Crystal record: NbCoNi2Al4 (P4/mmm)

NbCoNi2Al4 was derived from TiCoNi2Al4 (P4/mmm; itself made from NiAl by substitution) by replacing Ti by Nb.

Structure relaxed by r2SCAN in the program VASP. Also run on that structure: the hybrid HSE06 (VASP). Relaxed separately: PBEsol (Quantum ESPRESSO) and the machine-learned potential PET-OMat-S.

Computing times, on virtual CPUs of a shared Intel Xeon server
Method | k-points | One run
r2SCAN (VASP) | 9×9×6 | not given
PBEsol (Quantum ESPRESSO) | 9×9×6 | 2.4 min on 8 CPUs
LAK (VASP) | 9×9×6 | not given
MS-B86bl (VASP) | 9×9×6 | not given
HSE06 (VASP) | 8×8×6 | not given
PET-OMat-S | n/a | under 1 s on 1 CPU
PBEsol+DMFT (w2dynamics) | 10×10×6 | not given
One run is the wall time to compute the 8-atom cell from scratch, at fixed geometry with those k-points, plus any analysis of its bands, orbitals and charges, which differs between methods. HSE06 (VASP) takes its exact exchange from every second k-point along each axis. DMFT's k-points and times are for primitive cells, which can have fewer atoms, and one run covers its bands and all the iterations of its loop.

r2SCAN tends to overstate a metal's moments. HSE06 tends to make a metal's bands too wide and its moments too large, so a GGA is often nearer to measurement. The density of states is a broadened average over interpolated bands, and can be 20% or more from the value at the Fermi level itself. The spins were started parallel, and another order may lie lower.

The crystal is tetragonal (P4/mmm). Its primitive cell in fractional coordinates:
a, b, c = 3.984, 3.984, 6.589 Å; α, β, γ = 90°, 90°, 90°
Al 0.5 0 0.7217
Al 0 0.5 0.7217
Al 0.5 0 0.2783
Al 0 0.5 0.2783
Nb 0.5 0.5 0
Co 0 0 0
Ni 0 0 0.5
Ni 0.5 0.5 0.5

At 0 K, PET-OMat-S finds no imaginary vibration in a supercell of 64 atoms.

Property | r2SCAN | HSE06 | PBEsol | PET-OMat-S
Formation energy (eV/atom) | −0.478 | n/a | −0.444 | −0.443
Spin moment per atom (μB) | 0.18 | 0.18 | 0.11 | n/a
Volume per atom (Å³) | 13.08 | n/a | 12.93 | 13.35
Bulk modulus (GPa) | n/a | n/a | n/a | 147
Density of states at E_F (states/eV per atom) | 0.39 | 0.21 | 0.43 | n/a

It has no band gap in r2SCAN, and the states at the Fermi level are mainly Co d and Ni d. It has none in HSE06 either. Dynamical mean-field theory (PBEsol+DMFT in w2dynamics; U = 7.3 eV and J = 0.88 eV on Co d; U = 3 eV and J = 0.48 eV on Nb d; U = 8.5 eV and J = 0.93 eV on Ni d) describes the paramagnet at 600 K. Such results depend on U and J. The paramagnet is a Fermi liquid. It has a mass enhancement of 1.6 and no large unscreened d moment.